KLaHf2O6 (P4/mmm)

The starting structure is that of SrTiO3 (Pm-3m), with Sr replaced by equal parts of K and La and Ti replaced by Hf in one ordered arrangement.

The geometry is from PBE (our DFT code, 420 eV cutoff) under symmetry constraints. Single-point runs followed with the hybrid HSE06 (VASP) and r2SCAN (VASP). Values from the machine-learned potential SevenNet-l3i5 follow a separate relaxation.

Computing times, on virtual CPUs of a shared Intel Xeon (Granite Rapids) server
Method | k-points | One run
PBE (our DFT code) | 6×6×3 | 53 s on 1 CPU
r2SCAN (VASP) | 6×6×3 | not given
HSE06 (VASP) | 3×3×2 | not given
SevenNet-l3i5 | n/a | 4.6 s on 1 CPU
One run is the wall time to compute the 10-atom cell from scratch, at fixed geometry with those k-points, plus any analysis of its bands, orbitals and charges, which differs between methods.

A machine-learned potential finds that this structure, once disturbed, distorts and gains at least 23 meV per atom. The HSE06 k-mesh misses a band edge, which was reached by a step of 0.22 eV along the PBE bands.

The crystal is tetragonal (P4/mmm). Its primitive cell in fractional coordinates:
a, b, c = 4.122, 4.122, 8.324 Å; α, β, γ = 90°, 90°, 90°
O 0 0.5 0.218
O 0.5 0 0.218
O 0.5 0.5 0
O 0 0.5 0.782
O 0.5 0 0.782
O 0.5 0.5 0.5
K 0 0 0.5
La 0 0 0
Hf 0.5 0.5 0.2524
Hf 0.5 0.5 0.7476

Property | Method and value
Band gap (eV) | PBE gives 3.38, HSE06 gives 4.91, r2SCAN gives 3.96
Formation energy (eV/atom) | PBE gives −3.222, SevenNet-l3i5 gives −3.296
Volume per atom (Å³) | PBE gives 14.15, SevenNet-l3i5 gives 14.03
Bulk modulus (GPa) | PBE gives 162, SevenNet-l3i5 gives 166
Shear modulus (GPa) | PBE gives 90, SevenNet-l3i5 gives 88
Debye temperature from elasticity (K) | PBE gives 478, SevenNet-l3i5 gives 472

In PBE the gap is indirect; the valence edge is mainly O p; the conduction edge is mainly La f and Hf d. The hybrid HSE06@PBE in the program GPAW has no result, as it didn't converge within the allowed steps.

At 0 K, PBE finds it unstable, with imaginary vibration at the zone centre (down to 74i cm⁻¹).